Relaxed structures: Sc3InAlN5

The amount of O in Sc3InAlN5 was varied, by putting it in place of one N atom (site 5 of 5) in cells of 30 and 10 atoms. In each cell the atoms and the lattice relaxed.

Sc3InAlN5 (R3m), relaxed in PBEsol (VASP):
{"group": "R3m", "cell": {"a": 3.139, "c": 38.328}, "sites": [["Al", "3a", 0, 0, 0.5986], ["In", "3a", 0, 0, 0.998], ["N", "3a", 0, 0, 0.1007], ["N", "3a", 0, 0, 0.2938], ["N", "3a", 0, 0, 0.5017], ["N", "3a", 0, 0, 0.7007], ["N", "3a", 0, 0, 0.9026], ["Sc", "3a", 0, 0, 0.2024], ["Sc", "3a", 0, 0, 0.4002], ["Sc", "3a", 0, 0, 0.8013]]}

O substituting for N (site 5 of 5) in Sc3InAlN5 (R3m), 6.67% O, relaxed in PBEsol (VASP):
30
Lattice="0.0001 5.4259 0.0001 -4.6988 2.7129 0.0002 -1.5667 0.9046 12.8205" pbc="T T T"
In -1.537 2.696 0.032
In -0.029 5.409 0.032
In -3.133 5.46 0.032
N -1.567 0.905 1.497
O -3.134 3.618 1.537
N -4.699 6.33 1.497
Al -4.745 4.548 2.676
Al -1.52 4.548 2.677
Al -3.133 7.181 2.677
N -4.689 2.719 3.7
N -1.576 2.719 3.7
N -3.132 5.414 3.7
Sc -1.567 0.905 5.092
Sc -3.133 3.617 5.067
Sc -4.699 6.33 5.092
N -4.7 4.522 6.332
N -1.565 4.522 6.331
N -3.133 7.233 6.331
Sc -4.698 2.714 7.645
Sc -1.567 2.714 7.644
Sc -3.133 5.425 7.645
N -3.13 3.616 8.96
N -4.699 6.333 8.962
N -1.569 6.329 8.961
Sc -3.133 1.808 10.208
Sc -4.699 4.522 10.213
Sc -1.566 4.522 10.208
N -4.699 2.732 11.544
N -1.55 2.704 11.544
N -3.149 5.417 11.544

O substituting for N (site 5 of 5) in Sc3InAlN5 (R3m), 20% O, relaxed in PBEsol (VASP):
10
Lattice="-1.5598 2.7017 0 1.5598 2.7017 0 -1.5598 -0.9006 -13.4003" pbc="T T T"
O -1.56 2.702 -11.396
Al -1.56 0.901 -10.478
N 0 1.801 -9.355
Sc -1.56 2.702 -8.063
N -1.56 0.901 -6.755
Sc 0 1.801 -5.467
N -1.56 2.702 -4.15
Sc 0 3.602 -2.873
N 0 1.801 -1.581
In -1.56 2.702 -0.182
